Relaxed structures: CaAg6In6

One point defect at a time was put into CaAg6In6: In vacancy (site 2 of 3); C interstitial. The perfect cell has 26 atoms. Its lattice was held, and the atoms relaxed.

A neutral In vacancy (site 2 of 3) in CaAg6In6 (C2/m), 26-atom cell, relaxed in r2SCAN:
25
Lattice="-2.8889 -4.8315 4.9043 -2.8889 4.8315 4.9043 -8.6884 4.8315 -4.9168" pbc="T T T"
Ca -8.67 4.832 -4.8
Ag -8.706 2.207 0
Ag -2.851 2.261 -0.005
In -11.493 3.361 -0.041
In -5.876 3.354 -0.016
In -11.493 6.302 -0.041
In -8.661 4.832 1.282
In -2.845 0 1.914
In -8.726 0 1.985
Ag -12.991 2.405 2.425
Ag -4.357 2.406 2.402
Ag -12.991 7.258 2.425
Ag -10.13 2.447 2.468
Ag -7.256 2.457 2.471
Ag -10.13 7.216 2.468
Ag -7.256 7.206 2.471
In -11.604 4.832 3.035
In -5.757 4.832 3.086
In -5.801 0 3.367
In -8.765 1.477 4.889
Ag -11.595 2.625 4.904
Ag -5.74 2.57 4.899
Ca -8.69 4.832 4.881
In -5.802 0 6.407
Ag -7.246 2.426 7.307

A neutral In vacancy (site 2 of 3) in CaAg6In6 (C2/m), 26-atom cell, relaxed in PBEsol:
25
Lattice="-2.8445 -4.7879 4.8748 -2.8445 4.7879 4.8748 -8.5555 4.7879 -4.8876" pbc="T T T"
Ca -8.542 4.788 -4.782
Ag -9.949 2.404 -2.461
Ag -8.569 2.195 -0.002
Ag -2.821 2.248 -0.003
In -11.333 3.326 -0.039
In -5.766 3.318 -0.019
In -11.333 6.25 -0.039
In -8.535 4.788 1.281
In -8.609 0 1.935
In -2.794 0 1.874
Ag -12.793 2.384 2.414
Ag -7.138 2.427 2.444
Ag -4.283 2.388 2.402
Ag -7.138 7.149 2.444
Ag -9.974 2.424 2.451
Ag -9.974 7.151 2.451
In -11.421 4.788 3.046
In -5.677 4.788 3.09
In -5.711 0 3.343
In -8.61 1.47 4.856
Ag -5.666 2.54 4.872
Ag -11.413 2.593 4.873
Ca -8.556 4.788 4.854
In -5.704 0 6.381
Ag -7.128 2.4 7.277

A neutral C interstitial in CaAg6In6 (C2/m), 26-atom cell, relaxed in r2SCAN:
27
Lattice="-2.8889 -4.8315 4.9043 -2.8889 4.8315 4.9043 -8.6884 4.8315 -4.9168" pbc="T T T"
Ag -10.154 2.369 -2.417
In -8.688 4.832 -1.872
Ag -8.628 2.245 -0.051
Ag -2.806 2.307 0.034
In -5.87 3.236 0.031
C -7.506 4.832 -0.031
Ca -5.763 0 0.131
In -8.692 0 1.687
In -2.879 0 1.783
In -8.577 4.832 1.875
Ag -10.14 2.441 2.315
Ag -10.14 7.222 2.315
Ag -4.372 2.465 2.418
Ag -13.043 2.463 2.487
Ag -7.254 -2.287 2.554
Ag -7.254 2.287 2.554
In -11.509 4.832 3.043
In -5.822 4.832 3.255
In -5.687 0 3.418
In -2.872 -1.463 4.86
In -2.872 1.463 4.86
In -8.759 1.595 4.935
Ag -5.695 2.524 4.938
Ag -11.517 2.587 4.853
In -5.817 0 6.425
Ag -7.261 2.367 7.323
Ca -5.727 0 9.685

A neutral C interstitial in CaAg6In6 (C2/m), 26-atom cell, relaxed in PBEsol:
27
Lattice="-2.8445 -4.7879 4.8748 -2.8445 4.7879 4.8748 -8.5555 4.7879 -4.8876" pbc="T T T"
In -8.584 4.788 -1.863
Ag -8.492 2.259 -0.042
Ag -2.786 2.283 0.03
In -5.739 3.208 0.024
In -11.378 3.334 -0.044
C -7.389 4.788 -0.044
In -11.378 6.242 -0.044
Ca -5.672 0 0.12
In -8.562 0 1.672
In -2.84 0 1.757
In -8.479 4.788 1.845
Ag -9.985 2.412 2.32
Ag -9.985 7.164 2.32
Ag -4.294 2.435 2.421
Ag -7.134 -2.283 2.512
Ag -7.134 2.283 2.512
Ag -12.842 2.447 2.465
Ag -12.842 7.129 2.465
In -11.337 4.788 3.078
In -5.734 4.788 3.212
In -5.624 0 3.388
Ag -11.337 2.529 4.833
In -8.584 1.58 4.899
Ag -5.63 2.505 4.904
In -5.716 0 6.389
Ag -7.138 2.353 7.296
Ca -5.652 0 9.63
